Relaxed structures: Ba2NiPtO6

In Ba2NiPtO6, every Ba atom was replaced by Ca or Sr. Each began in the structure of Ba2NiPtO6, and the atoms and the lattice relaxed within its symmetry.

Ba2NiPtO6 (P3m1), relaxed in PBEsol (VASP):
{"group": "P3m1", "cell": {"a": 5.607, "c": 5.177}, "sites": [["Ba", "1b", "1/3", "2/3", 0.0412], ["Ba", "1c", "2/3", "1/3", 0.568], ["Ni", "1a", 0, 0, 0.7259], ["O", "3d", 0.1506, 0.3011, 0.4929], ["O", "3d", 0.3005, 0.1503, 0.9572], ["Pt", "1a", 0, 0, 0.2268]]}

Ba2NiPtO6 (P3m1), relaxed in mBEEF (VASP):
{"group": "P3m1", "cell": {"a": 5.724, "c": 5.158}, "sites": [["Ba", "1b", "1/3", "2/3", 0.0357], ["Ba", "1c", "2/3", "1/3", 0.5654], ["Ni", "1a", 0, 0, 0.7265], ["O", "3d", 0.1476, 0.2952, 0.4931], ["O", "3d", 0.2949, 0.1475, 0.9592], ["Pt", "1a", 0, 0, 0.2276]]}

Ca2NiPtO6 (P-3m1), unstable to distortion according to a learned potential, relaxed in mBEEF (VASP):
{"group": "P-3m1", "cell": {"a": 5.278, "c": 5.127}, "sites": [["Ca", "2d", "1/3", "2/3", 0.6597], ["Ni", "1b", 0, 0, 0.5], ["O", "6i", 0.158, 0.316, 0.2741], ["Pt", "1a", 0, 0, 0]]}

Ca2NiPtO6 (P-3m1), unstable to distortion according to a learned potential, relaxed in LDA+U (SIESTA):
{"group": "P-3m1", "cell": {"a": 5.122, "c": 5.104}, "sites": [["Ca", "2d", "1/3", "2/3", 0.6593], ["Ni", "1b", 0, 0, 0.5], ["O", "6i", 0.1618, 0.3235, 0.2757], ["Pt", "1a", 0, 0, 0]]}

Sr2NiPtO6 (P-3m1), unstable to distortion according to a learned potential, relaxed in mBEEF (VASP):
{"group": "P-3m1", "cell": {"a": 5.468, "c": 5.124}, "sites": [["Ni", "1b", 0, 0, 0.5], ["O", "6i", 0.154, 0.3079, 0.2708], ["Pt", "1a", 0, 0, 0], ["Sr", "2d", "1/3", "2/3", 0.6933]]}

Sr2NiPtO6 (P-3m1), unstable to distortion according to a learned potential, relaxed in LDA+U (SIESTA):
{"group": "P-3m1", "cell": {"a": 5.314, "c": 5.089}, "sites": [["Ni", "1b", 0, 0, 0.5], ["O", "6i", 0.1576, 0.3152, 0.2727], ["Pt", "1a", 0, 0, 0], ["Sr", "2d", "1/3", "2/3", 0.689]]}

Sr2NiPtO6 (P-3m1), held on the lattice of Ba2NiPtO6, relaxed in PBEsol (VASP):
{"group": "P-3m1", "cell": {"a": 5.604, "c": 5.15}, "sites": [["Ni", "1b", 0, 0, 0.5], ["O", "6i", 0.1513, 0.3026, 0.2733], ["Pt", "1a", 0, 0, 0], ["Sr", "2d", "1/3", "2/3", 0.6639]]}

Sr2NiPtO6 (P-3m1), held on the lattice of Ba2NiPtO6, relaxed in mBEEF (VASP):
{"group": "P-3m1", "cell": {"a": 5.718, "c": 5.133}, "sites": [["Ni", "1b", 0, 0, 0.5], ["O", "6i", 0.1486, 0.2972, 0.2718], ["Pt", "1a", 0, 0, 0], ["Sr", "2d", "1/3", "2/3", 0.6712]]}

Sr2NiPtO6 (P-3m1), held on the lattice of Ba2NiPtO6, relaxed in LDA+U (SIESTA):
{"group": "P-3m1", "cell": {"a": 5.564, "c": 5.077}, "sites": [["Ni", "1b", 0, 0, 0.5], ["O", "6i", 0.152, 0.3041, 0.2738], ["Pt", "1a", 0, 0, 0], ["Sr", "2d", "1/3", "2/3", 0.6693]]}
